Relaxed structures: FeCr2S4

A uniaxial stress strained FeCr2S4 along [001]. Positive strain is tensile. The atoms and the rest of the lattice relaxed, so that the only stress is the imposed one.

FeCr2S4 (Fd-3m), spin-polarized, relaxed in PBEsol (VASP):
{"group": "Fd-3m", "origin": 2, "cell": {"a": 9.701}, "sites": [["Cr", "16c", 0, 0, 0], ["Fe", "8b", 0.125, 0.125, 0.625], ["S", "32e", 0.0071, 0.0071, 0.2429]]}

FeCr2S4 (Fd-3m), -0.5% uniaxial strain along [001], spin-polarized, relaxed in PBEsol (VASP):
{"group": "I4_1/amd", "origin": 2, "cell": {"a": 6.87, "c": 9.651}, "sites": [["Cr", "8d", 0, 0, 0.5], ["Fe", "4a", 0, 0.25, 0.875], ["S", "16h", 0, 0.0149, 0.2563]]}

FeCr2S4 (Fd-3m), +0.5% uniaxial strain along [001], spin-polarized, relaxed in PBEsol (VASP):
{"group": "I4_1/amd", "origin": 2, "cell": {"a": 6.849, "c": 9.748}, "sites": [["Cr", "8d", 0, 0, 0.5], ["Fe", "4a", 0, 0.25, 0.875], ["S", "16h", 0, 0.0136, 0.2579]]}

FeCr2S4 (Fd-3m), +1% uniaxial strain along [001], spin-polarized, relaxed in PBEsol (VASP):
{"group": "I4_1/amd", "origin": 2, "cell": {"a": 6.839, "c": 9.797}, "sites": [["Cr", "8d", 0, 0, 0.5], ["Fe", "4a", 0, 0.25, 0.875], ["S", "16h", 0, 0.0129, 0.2586]]}

FeCr2S4 (Fd-3m), +1% uniaxial strain along [001], other dimensions held, spin-polarized, relaxed in PBEsol (VASP):
{"group": "I4_1/amd", "origin": 2, "cell": {"a": 6.859, "c": 9.797}, "sites": [["Cr", "8d", 0, 0, 0.5], ["Fe", "4a", 0, 0.25, 0.875], ["S", "16h", 0, 0.0135, 0.2584]]}
